Trigonal PbGe11Si2 from first principles

PbGe11Si2 was built from SnGe11Si2 (R3m; itself made from Ge by substitution) by replacing Sn by Pb.

The geometry is from r2SCAN (VASP, 520 eV cutoff) under symmetry constraints. Values from the machine-learned potential PET-OMat-S follow a separate relaxation.

Computing times, on virtual CPUs of a shared Intel Xeon server
Method | k-points | One run
r2SCAN (VASP) | 9×9×9 | 5.2 min on 16 CPUs
PET-OMat-S | n/a | under 1 s on 1 CPU
One run is the wall time to compute the 14-atom cell from scratch, at fixed geometry with those k-points, plus any analysis of its bands, orbitals and charges, which differs between methods.

The density of states is a broadened average over interpolated bands, and can be 20% or more from the value at the Fermi level itself.

Method | Formation energy (eV/atom) | Volume per atom (Å³) | Bulk modulus (GPa) | Density of states within 0.4 eV of E_F (states/eV per atom)
r2SCAN | 0.080 | 23.57 | n/a | 0.09
PET-OMat-S | 0.079 | 24.55 | 54 | n/a

It has no band gap in r2SCAN, and the states at the Fermi level are mainly Ge p and Ge s.

At 0 K, PET-OMat-S finds no imaginary vibration in a supercell of 56 atoms. In r2SCAN it is unstable against its elements.

data_PbGe11Si2
_symmetry_space_group_name_H-M 'R3m'
_symmetry_Int_Tables_number 160
_cell_length_a 4.045
_cell_length_b 4.045
_cell_length_c 69.876
_cell_angle_alpha 90
_cell_angle_beta 90
_cell_angle_gamma 120
loop_
_atom_site_label
_atom_site_fract_x
_atom_site_fract_y
_atom_site_fract_z
Si1 0 0 0.1103
Si2 0 0 0.8223
Ge1 0 0 0.9971
Ge2 0 0 0.6752
Ge3 0 0 0.3978
Ge4 0 0 0.4328
Ge5 0 0 0.1448
Ge6 0 0 0.8567
Ge7 0 0 0.5349
Ge8 0 0 0.5701
Ge9 0 0 0.2483
Ge10 0 0 0.2836
Ge11 0 0 0.9617
Pb1 0 0 0.7142